Computed properties of ZrVPt4Ga2 (P-6m2)

This crystal was derived from TiPt2Ga (P63/mmc) by replacing Ti by Zr, then making a 1 + 1 superlattice of Zr and V (0001) planes (on the ordered crystal's own axes).

Method
We optimised the atoms and lattice with plane-wave PBEsol in VASP, keeping the symmetry. We then ran the hybrid HSE06 (our DFT code) and mBEEF (VASP) on the result. For comparison we relaxed it with the machine-learned potential PET-OMat-S.

Computing times, on virtual CPUs of a shared AMD EPYC server
Method | k-points | One run
PBEsol (VASP) | 10×10×5 | not given
mBEEF (VASP) | 10×10×5 | not given
r2SCAN (our DFT code) | 10×10×5 | 39 s on 1 CPU
HSE06 (our DFT code) | 10×10×5 | 52 s on 12 CPUs
HSE03 (our DFT code) | 10×10×5 | 44 s on 12 CPUs
PET-OMat-S | n/a | under 1 s on 1 CPU
PBEsol+DMFT (w2dynamics) | 12×12×6 | not given
One run is the wall time to compute the 8-atom cell from scratch, at fixed geometry with those k-points, plus any analysis of its bands, orbitals and charges, which differs between methods. DMFT's k-points and times are for primitive cells, which can have fewer atoms, and one run covers its bands and all the iterations of its loop.

HSE06 tends to make a metal's bands too wide and its moments too large, so a GGA is often nearer to measurement. mBEEF is a meta-GGA that was fitted to molecules, solids and adsorption together. The density of states is a broadened average over interpolated bands, and can be 20% or more from the value at the Fermi level itself.

Structure
The crystal is hexagonal (P-6m2). Its primitive cell in POSCAR format:
ZrVPt4Ga2
1.0
4.2259 0 0
-2.1129 3.6597 0
0 0 8.3256
V Zr Ga Pt
1 1 2 4
Direct
0.3333 0.6667 0.25
0.6667 0.3333 0.75
0 0 0.0178
0 0 0.4822
0.3333 0.6667 0.5817
0.6667 0.3333 0.4069
0.6667 0.3333 0.0931
0.3333 0.6667 0.9183

Properties
Formation energy (eV/atom): PBEsol gives −0.734, PET-OMat-S gives −0.709
Volume per atom (Å³): PBEsol gives 16.09, PET-OMat-S gives 16.81
Bulk modulus (GPa): PET-OMat-S gives 176
Density of states within 0.4 eV of E_F (states/eV per atom): PBEsol gives 0.52, HSE06 gives 0.29, mBEEF gives 0.46
Shear modulus (GPa): PET-OMat-S gives 45
Debye temperature from elasticity (K): PET-OMat-S gives 244

It has no band gap in PBEsol, and the states at the Fermi level are mainly V d and Pt d. It has none in HSE06 or HSE03 either. Dynamical mean-field theory (PBEsol+DMFT in w2dynamics; U = 4.9 eV and J = 0.64 eV on V d) describes the paramagnet at 600 K. Such results depend on U and J. The paramagnet is a Fermi liquid. It has a mass enhancement of 1.5 and unscreened d moments of up to 0.9 μB.

Stability
At 0 K, PBEsol in our DFT code finds no imaginary vibration at the zone centre.